Relaxed structures: HfOs2

In HfOs2, one Hf atom in 12 was replaced by Ti, Zr or Ta. All runs used one cell of 36 atoms, in which the atoms and the lattice relaxed.

Ti substituting for Hf in HfOs2 (P63/mmc), 1 in 12, relaxed in PBE:
{"group": "P31m", "cell": {"a": 9.009, "c": 8.556}, "sites": [["Hf", "1a", 0, 0, 0.9289], ["Hf", "2b", "1/3", "2/3", 0.5664], ["Hf", "2b", "1/3", "2/3", 0.933], ["Hf", "3c", 0, 0.6674, 0.0671], ["Hf", "3c", 0, 0.6718, 0.4348], ["Os", "3c", 0, 0.1602, 0.2505], ["Os", "3c", 0, 0.3318, 0.4999], ["Os", "3c", 0, 0.3336, 0.9999], ["Os", "3c", 0, 0.5064, 0.7498], ["Os", "6d", 0.1601, 0.8281, 0.749], ["Os", "6d", 0.1726, 0.5064, 0.2502], ["Ti", "1a", 0, 0, 0.5711]]}

Ti substituting for Hf in HfOs2 (P63/mmc), 1 in 12, relaxed in r2SCAN:
{"group": "P31m", "cell": {"a": 8.952, "c": 8.525}, "sites": [["Hf", "1a", 0, 0, 0.9288], ["Hf", "2b", "1/3", "2/3", 0.5668], ["Hf", "2b", "1/3", "2/3", 0.9327], ["Hf", "3c", 0, 0.6674, 0.0674], ["Hf", "3c", 0, 0.6717, 0.4344], ["Os", "3c", 0, 0.1602, 0.2504], ["Os", "3c", 0, 0.3318, 0.4999], ["Os", "3c", 0, 0.3335, 0.9999], ["Os", "3c", 0, 0.5064, 0.7497], ["Os", "6d", 0.1601, 0.8281, 0.749], ["Os", "6d", 0.1726, 0.5064, 0.2502], ["Ti", "1a", 0, 0, 0.5717]]}

Zr substituting for Hf in HfOs2 (P63/mmc), 1 in 12, relaxed in PBE:
{"group": "P31m", "cell": {"a": 9.025, "c": 8.572}, "sites": [["Hf", "1a", 0, 0, 0.9335], ["Hf", "2b", "1/3", "2/3", 0.5669], ["Hf", "2b", "1/3", "2/3", 0.9334], ["Hf", "3c", 0, 0.6669, 0.0668], ["Hf", "3c", 0, 0.6671, 0.433], ["Os", "3c", 0, 0.1606, 0.2497], ["Os", "3c", 0, 0.3337, 0.9998], ["Os", "3c", 0, 0.3345, 0.4998], ["Os", "3c", 0, 0.5061, 0.7501], ["Os", "6d", 0.1607, 0.827, 0.7502], ["Os", "6d", 0.1728, 0.5062, 0.25], ["Zr", "1a", 0, 0, 0.5678]]}

Zr substituting for Hf in HfOs2 (P63/mmc), 1 in 12, relaxed in r2SCAN:
{"group": "P31m", "cell": {"a": 8.968, "c": 8.542}, "sites": [["Hf", "1a", 0, 0, 0.0667], ["Hf", "2b", "1/3", "2/3", 0.067], ["Hf", "2b", "1/3", "2/3", 0.4327], ["Hf", "3c", 0, 0.3331, 0.5675], ["Hf", "3c", 0, 0.3332, 0.9329], ["Os", "3c", 0, 0.4939, 0.2499], ["Os", "3c", 0, 0.6653, 0.5002], ["Os", "3c", 0, 0.6663, 0.0002], ["Os", "3c", 0, 0.8394, 0.7503], ["Os", "6d", 0.1608, 0.3339, 0.2498], ["Os", "6d", 0.1728, 0.6666, 0.7501], ["Zr", "1a", 0, 0, 0.4319]]}

Ta substituting for Hf in HfOs2 (P63/mmc), 1 in 12, relaxed in PBE:
{"group": "P31m", "cell": {"a": 9.01, "c": 8.559}, "sites": [["Hf", "1a", 0, 0, 0.0684], ["Hf", "2b", "1/3", "2/3", 0.0669], ["Hf", "2b", "1/3", "2/3", 0.4329], ["Hf", "3c", 0, 0.3296, 0.5663], ["Hf", "3c", 0, 0.3325, 0.9331], ["Os", "3c", 0, 0.4934, 0.2509], ["Os", "3c", 0, 0.6661, 0.0002], ["Os", "3c", 0, 0.6698, 0.5003], ["Os", "3c", 0, 0.8395, 0.7496], ["Os", "6d", 0.1602, 0.3319, 0.2507], ["Os", "6d", 0.1726, 0.6662, 0.7497], ["Ta", "1a", 0, 0, 0.4284]]}

Ta substituting for Hf in HfOs2 (P63/mmc), 1 in 12, relaxed in r2SCAN:
{"group": "P31m", "cell": {"a": 8.953, "c": 8.527}, "sites": [["Hf", "1a", 0, 0, 0.0686], ["Hf", "2b", "1/3", "2/3", 0.0673], ["Hf", "2b", "1/3", "2/3", 0.4325], ["Hf", "3c", 0, 0.3295, 0.5666], ["Hf", "3c", 0, 0.3324, 0.9327], ["Os", "3c", 0, 0.4933, 0.2509], ["Os", "3c", 0, 0.666, 0.0003], ["Os", "3c", 0, 0.6699, 0.5003], ["Os", "3c", 0, 0.8395, 0.7496], ["Os", "6d", 0.1602, 0.3319, 0.2507], ["Os", "6d", 0.1726, 0.6662, 0.7497], ["Ta", "1a", 0, 0, 0.4279]]}
